Tetragonal Zr2ZnGa from first principles

Zr2ZnGa was built from Zr2ZnAl (P4/mmm) by replacing Al by Ga.

How was it computed?
The DFT code relaxed the cell in r2SCAN, with the DFT code's soft PAW datasets, plane waves to 500 eV, Gaussian smearing of 0.1 eV. A copy was also relaxed with PBEsol.

Computing times, on virtual CPUs of a shared AMD EPYC server
Method | k-points | One run
r2SCAN | 13×13×5 | 34 s on 1 CPU
PBEsol | 13×13×5 | 20 s on 1 CPU
r2SCAN (second run) | 13×13×5 | 22 s on 1 CPU
HSE06 | 11×11×4 | 41 s on 4 CPUs
One run is the wall time to compute the 4-atom cell from scratch, at fixed geometry with those k-points, plus any analysis of its bands, orbitals and charges, which differs between methods.

The plasma energy is the unscreened one, from the bands' slopes on the Fermi surface, which was sampled on a fine grid of its own, and not on the k-mesh. It is not the plasmon's energy, which is shifted by transitions between bands. Among metals that have been measured, Drude fits to optical data mostly come within 10% of such values for simple and noble metals. They are up to about 40% lower for transition metals and their compounds, and lower still for strongly correlated ones. The mean over directions is a root mean square, and can be far from the value in any one direction: here the values in the basal plane and along c differ by a factor of up to 1.9. The product ρλ of resistivity and mean free path follows from the Fermi surface alone, which was sampled on a fine grid of its own, and not on the k-mesh. It assumes one mean free path λ for all electrons, and gives neither ρ nor λ by itself. The smaller it is, the less resistivity a thin film's or wire's surfaces add. As a guide to real films it is rough: among metals that have been measured, fits to resistivity against thickness match it for some, and are larger for most, at times tenfold. The mean over directions is a harmonic one, and can be far from the value in any one direction: here the values in the basal plane and along c differ by a factor of up to 3.1.

What does the calculation predict?
Formation energy (eV/atom): r2SCAN gives −0.434, PBEsol gives −0.430
Volume per atom (Å³): r2SCAN gives 18.45, PBEsol gives 17.93
Drude plasma energy (mean over directions), in eV: r2SCAN gives 4.11, PBEsol gives 4.37
Resistivity times mean free path, ρλ (mean over directions), in 10⁻¹⁶ Ω m²: r2SCAN gives 12.0, PBEsol gives 11.0

It has no band gap in r2SCAN, and the states at the Fermi level are mainly Zr d. It has none in HSE06 either.

What is known of its stability?
At 0 K, PBEsol finds an imaginary vibration in a supercell of 128 atoms, which may only come from too few k-points.

Where are the atoms?
The crystal is tetragonal (P4/mmm). Its primitive cell in POSCAR format:
Zr2ZnGa
1.0
3.0533 0 0
0 3.0533 0
0 0 7.9179
Ga Zn Zr
1 1 2
Direct
0.5 0.5 0.5
0.5 0.5 0
0 0 0.2495
0 0 0.7505